Computed properties of AuFeTe2 (Cm)

The starting structure is that of ZnSe (F-43m), with Se replaced by Te and Zn replaced by equal parts of Au and Fe in one ordered arrangement.

The geometry is from PBEsol (VASP, 450 eV cutoff) under symmetry constraints.

Computing times, on virtual CPUs of a shared server
Method | k-points | One run
PBEsol (VASP) | 9×6×6 | 2.5 min on 8 CPUs
One run is the wall time to compute the 8-atom cell from scratch, at fixed geometry with those k-points, plus any analysis of its bands, orbitals and charges, which differs between methods.

The density of states is a broadened average over interpolated bands, and can be 20% or more from the value at the Fermi level itself. Bulk AuFeTe2 was computed with one antiparallel order, which can lower its symmetry. At its relaxed geometry under PBEsol, the parallel order ends about 115 meV per magnetic atom higher, and no other order was tried. The k-mesh alone can make changes of about 3% in the density of states, so its trend here is hardly resolved.

The crystal is monoclinic (Cm). Its 8-atom cell in POSCAR format:
AuFeTe2
1.0
0 -4.3044 0
2.2824 0 -6.867
7.2795 0 0.0125
Fe Te Au
2 4 2
Direct
0 0.0061 0.0033
0.5 0.0061 0.5033
0.5 0.1031 0.1372
0 0.6462 0.1121
0 0.1031 0.6372
0.5 0.6462 0.6121
0.5 0.4947 0.9974
0 0.4947 0.4974

Property | PBEsol
Formation energy (eV/atom) | 0.164
Volume per atom (Å³) | 26.91
Density of states within 0.4 eV of E_F (states/eV per atom) | 0.91

It has no band gap in PBEsol, and the states at the Fermi level are mainly Fe d.

The machine-learned potential SevenNet-0 relaxes the crystal into a higher symmetry, or very nearly so. In PBEsol it is unstable against its elements.